Relaxed structures: PNO

In PNO, every P atom was replaced by As or Sb. Each began in the structure of PNO, and the atoms and the lattice relaxed within its symmetry.

PNO (Cc), relaxed in r2SCAN (VASP):
{"group": "Cc", "cell": {"a": 6.548, "b": 6.565, "c": 4.611, "beta": 130.78}, "sites": [["N", "4a", 0.307, 0.1808, 0.2482], ["O", "4a", 0.4293, 0.4398, 0.7526], ["P", "4a", 0.5, 0.3599, 0.5]]}

PNO (Cc), relaxed in N12 (VASP):
{"group": "Cc", "cell": {"a": 6.656, "b": 6.658, "c": 4.638, "beta": 131.22}, "sites": [["N", "4a", 0.298, 0.1908, 0.2477], ["O", "4a", 0.4386, 0.4473, 0.7532], ["P", "4a", 0.4996, 0.3597, 0.5]]}

PNO (Cc), relaxed in PBEsol+D3(BJ) (SIESTA):
{"group": "Cc", "cell": {"a": 6.34, "b": 6.365, "c": 4.577, "beta": 129.97}, "sites": [["N", "4a", 0.3239, 0.1619, 0.2504], ["O", "4a", 0.4114, 0.4263, 0.7502], ["P", "4a", 0.0008, 0.1405, 0.0001]]}

AsNO (Cc), relaxed in N12 (VASP):
{"group": "Cc", "cell": {"a": 7.094, "b": 7.122, "c": 4.944, "beta": 132.73}, "sites": [["As", "4a", 0.4992, 0.358, 0.5001], ["N", "4a", 0.323, 0.1614, 0.2563], ["O", "4a", 0.414, 0.4348, 0.7444]]}

AsNO (Cc), relaxed in PBEsol+D3(BJ) (SIESTA):
{"group": "Cc", "cell": {"a": 6.936, "b": 6.985, "c": 4.796, "beta": 132.42}, "sites": [["As", "4a", 0.0002, 0.1425, 0.9991], ["N", "4a", 0.3381, 0.1435, 0.2492], ["O", "4a", 0.3978, 0.4155, 0.7525]]}

SbNO (Cc), relaxed in N12 (VASP):
{"group": "Cc", "cell": {"a": 7.971, "b": 7.878, "c": 5.435, "beta": 132.76}, "sites": [["N", "4a", 0.1791, 0.3436, 0.6158], ["O", "4a", 0.0838, 0.0581, 0.9077], ["Sb", "4a", 0.0009, 0.144, 0.5049]]}

AsNO (Cc), held on the lattice of PNO, relaxed in r2SCAN (VASP):
{"group": "Cc", "cell": {"a": 6.548, "b": 6.565, "c": 4.61, "beta": 130.78}, "sites": [["As", "4a", 0.0013, 0.1435, 0.0004], ["N", "4a", 0.3419, 0.1376, 0.2451], ["O", "4a", 0.3931, 0.4092, 0.7553]]}

AsNO (Cc), held on the lattice of PNO, relaxed in N12 (VASP):
{"group": "Cc", "cell": {"a": 6.656, "b": 6.658, "c": 4.638, "beta": 131.22}, "sites": [["As", "4a", 0.001, 0.1441, 0.0003], ["N", "4a", 0.3353, 0.1442, 0.2441], ["O", "4a", 0.3999, 0.4142, 0.7564]]}

AsNO (Cc), held on the lattice of PNO, relaxed in PBEsol+D3(BJ) (SIESTA):
{"group": "Cc", "cell": {"a": 6.34, "b": 6.364, "c": 4.576, "beta": 129.96}, "sites": [["As", "4a", 0.0022, 0.1437, 0.9999], ["N", "4a", 0.3558, 0.1228, 0.2451], ["O", "4a", 0.3782, 0.3961, 0.7558]]}
